Computed properties of Al3In2GaN2As4 (Cm)

This crystal was derived from In5GaN2As4 (Cm; itself made from InAs by substitution) by replacing 60% of the In by Al in an ordered pattern.

r2SCAN: meta-GGA DFT (VASP), gave the structure
PBEsol: plane-wave DFT (VASP), relaxed for itself
PET-OMAD-S: machine-learned potential, relaxed for itself

Computing times, on virtual CPUs of a shared Intel Xeon server
Method | k-points | One run
r2SCAN (VASP) | 8×5×8 | 3.8 min on 8 CPUs
PBEsol (VASP) | 8×5×8 | 4 min on 4 CPUs
TASK (VASP) | 8×5×8 | 21 min on 6 CPUs
HSE06 (VASP) | 5×3×5 | 33 min on 16 CPUs
PET-OMAD-S | n/a | under 1 s on 1 CPU
One run is the wall time to compute the 12-atom cell from scratch, at fixed geometry with those k-points, plus any analysis of its bands, orbitals and charges, which differs between methods.

A machine-learned potential finds that this structure, once disturbed, distorts and gains at least 52 meV per atom. The density of states is a broadened average over interpolated bands, and can be 20% or more from the value at the Fermi level itself.

The crystal is monoclinic (Cm). Its primitive cell in POSCAR format:
Al3In2GaN2As4
1.0
0 0 -3.7799
-0.0153 -6.6912 0
-9.4383 3.3058 1.8899
N Ga As Al In
2 1 4 3 2
Direct
0.3308 0.9862 0.6616
0.6762 0.0158 0.3524
0.7863 0.0879 0.5727
0.0073 0.0359 0.0146
0.4943 0.464 0.9886
0.821 0.4864 0.642
0.1752 0.4951 0.3505
0.4348 0.0901 0.8696
0.1455 0.1048 0.291
0.298 0.683 0.5961
0.9534 0.6397 0.9068
0.6271 0.661 0.2542

Formation energy (eV/atom): r2SCAN gives −0.283, PBEsol gives −0.168, PET-OMAD-S gives −0.176
Volume per atom (Å³): r2SCAN gives 19.91, PBEsol gives 19.64, PET-OMAD-S gives 19.70
Bulk modulus (GPa): PET-OMAD-S gives 70
Density of states within 0.4 eV of E_F (states/eV per atom): r2SCAN gives 0.15, PBEsol gives 0.20

It has no band gap in r2SCAN.

At 0 K, PET-OMAD-S finds no imaginary vibration in a supercell of 48 atoms.